Relaxed structures: GeBr4

Hydrostatic pressure was applied to GeBr4. The atoms and the lattice relaxed at each pressure.

GeBr4 (P21/c), at 1 GPa, relaxed in r2SCAN+D3(BJ) (VASP):
{"group": "P2_1/c", "cell": {"a": 9.79, "b": 6.556, "c": 9.885, "beta": 101.77}, "sites": [["Br", "4e", 0.0693, 0.585, 0.6962], ["Br", "4e", 0.1892, 0.0945, 0.5745], ["Br", "4e", 0.3095, 0.5877, 0.4508], ["Br", "4e", 0.439, 0.0746, 0.3146], ["Ge", "4e", 0.2526, 0.0779, 0.1339]]}

GeBr4 (P21/c), at 1 GPa, relaxed in rev-vdW-DF2 (Quantum ESPRESSO):
{"group": "P2_1/c", "cell": {"a": 9.771, "b": 6.559, "c": 9.885, "beta": 101.58}, "sites": [["Br", "4e", 0.0675, 0.5866, 0.6964], ["Br", "4e", 0.1888, 0.0923, 0.5733], ["Br", "4e", 0.3106, 0.5904, 0.4488], ["Br", "4e", 0.4409, 0.0752, 0.3153], ["Ge", "4e", 0.2528, 0.0774, 0.1333]]}

GeBr4 (P21/c), at 2 GPa, relaxed in r2SCAN+D3(BJ) (VASP):
{"group": "P2_1/c", "cell": {"a": 9.592, "b": 6.44, "c": 9.678, "beta": 101.56}, "sites": [["Br", "4e", 0.066, 0.5871, 0.6953], ["Br", "4e", 0.188, 0.0887, 0.5713], ["Br", "4e", 0.3115, 0.5898, 0.4457], ["Br", "4e", 0.4419, 0.0763, 0.3164], ["Ge", "4e", 0.2529, 0.0788, 0.1321]]}

GeBr4 (P21/c), at 2 GPa, relaxed in rev-vdW-DF2 (Quantum ESPRESSO):
{"group": "P2_1/c", "cell": {"a": 9.575, "b": 6.438, "c": 9.676, "beta": 101.41}, "sites": [["Br", "4e", 0.0639, 0.5883, 0.6954], ["Br", "4e", 0.1875, 0.0855, 0.5701], ["Br", "4e", 0.3126, 0.592, 0.4437], ["Br", "4e", 0.4437, 0.0772, 0.3173], ["Ge", "4e", 0.253, 0.0789, 0.1314]]}

GeBr4 (P21/c), at 3 GPa, relaxed in r2SCAN+D3(BJ) (VASP):
{"group": "P2_1/c", "cell": {"a": 9.457, "b": 6.351, "c": 9.533, "beta": 101.44}, "sites": [["Br", "4e", 0.0633, 0.5882, 0.6946], ["Br", "4e", 0.1871, 0.0838, 0.5691], ["Br", "4e", 0.3128, 0.591, 0.4423], ["Br", "4e", 0.4437, 0.0776, 0.3178], ["Ge", "4e", 0.2528, 0.0798, 0.1309]]}

GeBr4 (P21/c), at 3 GPa, relaxed in rev-vdW-DF2 (Quantum ESPRESSO):
{"group": "P2_1/c", "cell": {"a": 9.434, "b": 6.348, "c": 9.527, "beta": 101.29}, "sites": [["Br", "4e", 0.0612, 0.5894, 0.6946], ["Br", "4e", 0.1867, 0.0804, 0.5678], ["Br", "4e", 0.314, 0.5932, 0.44], ["Br", "4e", 0.4456, 0.0787, 0.3188], ["Ge", "4e", 0.253, 0.08, 0.1301]]}
